Relaxed structures: WN

In WN, one N atom in 18 was replaced by C, O or S. All runs used one cell of 36 atoms, in which the atoms and the lattice relaxed.

C substituting for N in WN (P63mc), 1 in 18, relaxed in PBE:
{"group": "R3m", "cell": {"a": 8.788, "c": 19.238}, "sites": [["C", "3a", 0, 0, 0.1012], ["N", "3a", 0, 0, 0.4333], ["N", "3a", 0, 0, 0.7674], ["N", "9b", 0.1091, 0.5545, 0.6015], ["N", "9b", 0.1102, 0.5551, 0.2679], ["N", "9b", 0.1106, 0.2211, 0.2653], ["N", "18c", 0.006, 0.3339, 0.434], ["W", "3a", 0, 0, 0.3291], ["W", "3a", 0, 0, 0.6637], ["W", "3a", 0, 0, 0.9977], ["W", "9b", 0.1062, 0.5531, 0.8272], ["W", "9b", 0.1104, 0.2208, 0.8311], ["W", "9b", 0.1104, 0.2209, 0.4977], ["W", "18c", 0.0019, 0.3334, 0.3302]]}

O substituting for N in WN (P63mc), 1 in 18, relaxed in PBE:
36
Lattice="-4.3595 -2.5173 6.4825 0 5.0325 6.4816 -4.3595 2.5173 -6.4825" pbc="T T T"
W -5.819 1.702 -4.263
W -2.92 1.702 -4.263
W -4.37 4.197 -4.134
W -7.281 0.845 -1.067
W -1.458 0.845 -1.067
W -4.37 0.846 -1.015
W -5.834 3.352 -0.974
W -2.905 3.352 -0.974
W -4.37 5.89 -0.974
N -5.874 1.65 0.209
N -2.865 1.65 0.21
N -4.37 4.198 0.228
W -4.37 -0.836 2.21
W -5.843 1.674 2.219
W -2.896 1.674 2.219
W -7.292 4.183 2.219
W -4.37 4.197 2.229
W -1.447 4.183 2.219
N -4.37 0.87 3.424
N -7.254 0.829 3.51
N -1.485 0.829 3.51
N -5.82 3.36 3.459
N -2.919 3.36 3.459
N -4.37 5.871 3.459
W -4.37 0.835 5.415
W -5.826 3.356 5.467
W -2.913 3.356 5.467
O -4.37 -0.837 6.749
N -5.77 1.652 6.691
N -2.969 1.652 6.691
N -4.37 4.197 6.69
N -7.274 4.257 6.692
N -1.465 4.257 6.692
N -5.846 3.343 9.906
N -2.893 3.343 9.906
N -4.37 0.866 9.993

S substituting for N in WN (P63mc), 1 in 18, relaxed in PBE:
{"group": "R3m", "cell": {"a": 8.911, "c": 19.132}, "sites": [["N", "3a", 0, 0, 0.4411], ["N", "3a", 0, 0, 0.7665], ["N", "9b", 0.0776, 0.5388, 0.6014], ["N", "9b", 0.0996, 0.5498, 0.2746], ["N", "9b", 0.1039, 0.2079, 0.2676], ["N", "18c", 0.0042, 0.3222, 0.4366], ["S", "3a", 0, 0, 0.0731], ["W", "3a", 0, 0, 0.3356], ["W", "3a", 0, 0, 0.6619], ["W", "3a", 0, 0, 0.94], ["W", "9b", 0.1062, 0.5531, 0.4934], ["W", "9b", 0.1077, 0.5538, 0.8301], ["W", "9b", 0.1093, 0.2187, 0.5038], ["W", "18c", 0.0057, 0.3515, 0.9999]]}
